Relaxed structures: Ge6SiC

In Ge6SiC, a fraction x of the Ge atoms was replaced by Sn. Every composition used one cell of 8 atoms with 6 of these sites, and the atoms and the lattice relaxed.

Ge6SiC (Pm), relaxed in PBEsol:
{"group": "Pm", "cell": {"a": 6.551, "b": 3.809, "c": 6.606, "beta": 109.48}, "sites": [["C", "1b", 0.8664, 0.5, 0.1252], ["Ge", "1a", 0.3817, 0, 0.1183], ["Ge", "1a", 0.4951, 0, 0.4967], ["Ge", "1a", 0.8746, 0, 0.6239], ["Ge", "1a", 0.9765, 0, 0.021], ["Ge", "1b", 0.3751, 0.5, 0.6367], ["Ge", "1b", 0.9819, 0.5, 0.4585], ["Si", "1b", 0.5487, 0.5, 0.0197]]}

SnGe5SiC (Pm), relaxed in PBEsol:
{"group": "Pm", "cell": {"a": 6.69, "b": 3.876, "c": 6.728, "beta": 109.86}, "sites": [["C", "1b", 0.8584, 0.5, 0.1323], ["Ge", "1a", 0.396, 0, 0.124], ["Ge", "1a", 0.4942, 0, 0.4984], ["Ge", "1a", 0.8684, 0, 0.6081], ["Ge", "1b", 0.3758, 0.5, 0.636], ["Ge", "1b", 0.9812, 0.5, 0.4593], ["Si", "1b", 0.5488, 0.5, 0.0219], ["Sn", "1a", 0.9772, 0, 0.02]]}
